Relaxed structures: Sc3N2

One point defect at a time was put into Sc3N2: N vacancy; Sc vacancy (3-fold site); H interstitial. The perfect cell has 35 atoms. Its lattice was held, and the atoms relaxed.

Sc3N2 (P-3m1), relaxed in r2SCAN:
{"group": "P-3m1", "cell": {"a": 3.211, "c": 7.921}, "sites": [["N", "2d", "1/3", "2/3", 0.1695], ["Sc", "1a", 0, 0, 0], ["Sc", "2d", "1/3", "2/3", 0.6866]]}

Sc3N2 (P-3m1), relaxed in PBEsol:
{"group": "P-3m1", "cell": {"a": 3.187, "c": 7.852}, "sites": [["N", "2d", "1/3", "2/3", 0.1701], ["Sc", "1a", 0, 0, 0], ["Sc", "2d", "1/3", "2/3", 0.6864]]}

A neutral N vacancy in Sc3N2 (P-3m1), 35-atom cell, relaxed in r2SCAN:
{"group": "P3", "cell": {"a": 8.495, "c": 7.921}, "sites": [["N", "1a", 0, 0, 0.8302], ["N", "3d", 0.0939, 0.619, 0.1689], ["N", "3d", 0.1419, 0.4278, 0.8312], ["N", "3d", 0.2396, 0.0488, 0.1694], ["N", "3d", 0.4297, 0.2858, 0.83], ["Sc", "1a", 0, 0, 0.3128], ["Sc", "1b", "1/3", "2/3", 0.0005], ["Sc", "1c", "2/3", "1/3", 0.6852], ["Sc", "3d", 0.0468, 0.8081, 0.0006], ["Sc", "3d", 0.0972, 0.6212, 0.6859], ["Sc", "3d", 0.1403, 0.4287, 0.3134], ["Sc", "3d", 0.2373, 0.0476, 0.6862], ["Sc", "3d", 0.4194, 0.2847, 0.3194], ["Sc", "3d", 0.4698, 0.0869, 0.9954]]}

A neutral N vacancy in Sc3N2 (P-3m1), 35-atom cell, relaxed in PBEsol:
{"group": "P3", "cell": {"a": 8.432, "c": 7.852}, "sites": [["N", "1a", 0, 0, 0.8298], ["N", "3d", 0.0936, 0.6189, 0.1697], ["N", "3d", 0.1419, 0.4279, 0.8306], ["N", "3d", 0.2398, 0.0489, 0.1701], ["N", "3d", 0.4298, 0.2858, 0.8299], ["Sc", "1a", 0, 0, 0.3131], ["Sc", "1b", "1/3", "2/3", 0.0004], ["Sc", "1c", "2/3", "1/3", 0.6857], ["Sc", "3d", 0.047, 0.8085, 0.0003], ["Sc", "3d", 0.0971, 0.6211, 0.6857], ["Sc", "3d", 0.1408, 0.4288, 0.3136], ["Sc", "3d", 0.2373, 0.0476, 0.6859], ["Sc", "3d", 0.4193, 0.2844, 0.3192], ["Sc", "3d", 0.4699, 0.087, 0.9954]]}

A neutral Sc vacancy (3-fold site) in Sc3N2 (P-3m1), 35-atom cell, relaxed in r2SCAN:
{"group": "P3", "cell": {"a": 8.495, "c": 7.921}, "sites": [["N", "1a", 0, 0, 0.827], ["N", "1c", "2/3", "1/3", 0.1683], ["N", "3d", 0.0959, 0.6197, 0.1675], ["N", "3d", 0.138, 0.4288, 0.8282], ["N", "3d", 0.2375, 0.0486, 0.1706], ["N", "3d", 0.4123, 0.2833, 0.8399], ["Sc", "1a", 0, 0, 0.318], ["Sc", "1b", "1/3", "2/3", 0.9983], ["Sc", "3d", 0.0503, 0.8121, 0.0006], ["Sc", "3d", 0.0899, 0.619, 0.6864], ["Sc", "3d", 0.1409, 0.4285, 0.313], ["Sc", "3d", 0.2461, 0.056, 0.6877], ["Sc", "3d", 0.4293, 0.2868, 0.3142], ["Sc", "3d", 0.4816, 0.1004, 0.9926]]}

A neutral Sc vacancy (3-fold site) in Sc3N2 (P-3m1), 35-atom cell, relaxed in PBEsol:
{"group": "P3", "cell": {"a": 8.432, "c": 7.852}, "sites": [["N", "1a", 0, 0, 0.8267], ["N", "1c", "2/3", "1/3", 0.1693], ["N", "3d", 0.0957, 0.6195, 0.1681], ["N", "3d", 0.138, 0.4287, 0.8278], ["N", "3d", 0.2378, 0.0485, 0.171], ["N", "3d", 0.4132, 0.2835, 0.8388], ["Sc", "1a", 0, 0, 0.3178], ["Sc", "1b", "1/3", "2/3", 0.9981], ["Sc", "3d", 0.0504, 0.8123, 0.0006], ["Sc", "3d", 0.0904, 0.6201, 0.687], ["Sc", "3d", 0.1414, 0.4284, 0.3123], ["Sc", "3d", 0.2454, 0.0556, 0.6879], ["Sc", "3d", 0.4292, 0.2869, 0.3139], ["Sc", "3d", 0.4812, 0.1001, 0.9932]]}

A neutral H interstitial in Sc3N2 (P-3m1), 35-atom cell, relaxed in r2SCAN:
{"group": "P-3", "cell": {"a": 8.495, "c": 7.921}, "sites": [["H", "1b", 0, 0, 0.5], ["N", "2d", "1/3", "2/3", 0.1695], ["N", "6g", 0.0475, 0.8098, 0.1703], ["N", "6g", 0.0953, 0.6192, 0.8305], ["Sc", "1a", 0, 0, 0], ["Sc", "2d", "1/3", "2/3", 0.6871], ["Sc", "6g", 0.0482, 0.8081, 0.6877], ["Sc", "6g", 0.0955, 0.6195, 0.313], ["Sc", "6g", 0.1427, 0.4284, 0.0001]]}

A neutral H interstitial in Sc3N2 (P-3m1), 35-atom cell, relaxed in PBEsol:
{"group": "P-3", "cell": {"a": 8.432, "c": 7.852}, "sites": [["H", "1b", 0, 0, 0.5], ["N", "2d", "1/3", "2/3", 0.17], ["N", "6g", 0.0475, 0.8097, 0.1708], ["N", "6g", 0.0954, 0.6192, 0.8301], ["Sc", "1a", 0, 0, 0], ["Sc", "2d", "1/3", "2/3", 0.6869], ["Sc", "6g", 0.0481, 0.8081, 0.6876], ["Sc", "6g", 0.0954, 0.6194, 0.3131], ["Sc", "6g", 0.1428, 0.4284, 0.0001]]}
